Relaxed structures: BaSn5

The outermost plane of Sn on both faces of a (11-20) film of BaSn5 was replaced by Ge, Au or Pb. The film has 18 atoms in its cell. They relaxed, at the in-plane lattice that an earlier step gave it.

A (11-20) film of BaSn5, about 8 Å thick, relaxed in PBEsol (GPAW):
18
Lattice="7.0596 0 0 0 9.2382 0 0 0 18.3356" pbc="T T F"
Sn 1.509 1.532 6.52
Sn 5.55 1.532 6.52
Sn 1.509 7.706 6.52
Sn 5.55 7.706 6.52
Ba 3.53 4.619 6.699
Sn 0 4.619 6.77
Sn 0 0 9.168
Ba 3.53 0 9.168
Sn 1.531 3.062 9.168
Sn 5.529 3.062 9.168
Sn 1.531 6.176 9.168
Sn 5.529 6.176 9.168
Sn 0 4.619 11.565
Ba 3.53 4.619 11.637
Sn 1.509 1.532 11.815
Sn 5.55 1.532 11.815
Sn 1.509 7.706 11.815
Sn 5.55 7.706 11.815

A (11-20) film of BaSn5, about 8 Å thick, with Ge for the outermost Sn, relaxed in PBEsol (GPAW):
18
Lattice="7.0596 0 0 0 9.2382 0 0 0 18.2944" pbc="T T F"
Ba 3.53 4.619 6.643
Ge 1.299 1.38 6.805
Ge 5.761 1.38 6.805
Ge 1.299 7.859 6.805
Ge 5.761 7.859 6.805
Sn 0 4.619 6.931
Sn 0 0 9.147
Ba 3.53 0 9.147
Sn 1.628 3.061 9.147
Sn 5.432 3.061 9.147
Sn 1.628 6.177 9.147
Sn 5.432 6.177 9.147
Sn 0 4.619 11.363
Ge 1.299 1.38 11.489
Ge 5.761 1.38 11.489
Ge 1.299 7.859 11.489
Ge 5.761 7.859 11.489
Ba 3.53 4.619 11.651

A (11-20) film of BaSn5, about 8 Å thick, with Au for the outermost Sn, relaxed in PBEsol (GPAW):
18
Lattice="7.0596 0 0 0 9.2382 0 0 0 18.2944" pbc="T T F"
Ba 3.53 4.619 6.641
Sn 0 4.619 6.744
Au 1.448 1.419 6.979
Au 5.611 1.419 6.979
Au 1.448 7.82 6.979
Au 5.611 7.82 6.979
Sn 0 0 9.147
Ba 3.53 0 9.147
Sn 1.498 3.1 9.147
Sn 5.562 3.1 9.147
Sn 1.498 6.138 9.147
Sn 5.562 6.138 9.147
Au 1.448 1.419 11.316
Au 5.611 1.419 11.316
Au 1.448 7.82 11.316
Au 5.611 7.82 11.316
Sn 0 4.619 11.551
Ba 3.53 4.619 11.653

A (11-20) film of BaSn5, about 8 Å thick, with Pb for the outermost Sn, relaxed in PBEsol (GPAW):
18
Lattice="7.0596 0 0 0 9.2382 0 0 0 18.2944" pbc="T T F"
Pb 1.626 1.568 6.361
Pb 5.434 1.568 6.361
Pb 1.626 7.67 6.361
Pb 5.434 7.67 6.361
Sn 0 4.619 6.755
Ba 3.53 4.619 6.784
Sn 0 0 9.147
Ba 3.53 0 9.147
Sn 1.494 3.032 9.147
Sn 5.566 3.032 9.147
Sn 1.494 6.206 9.147
Sn 5.566 6.206 9.147
Sn 0 4.619 11.539
Ba 3.53 4.619 11.51
Pb 1.626 1.568 11.934
Pb 5.434 1.568 11.934
Pb 1.626 7.67 11.934
Pb 5.434 7.67 11.934
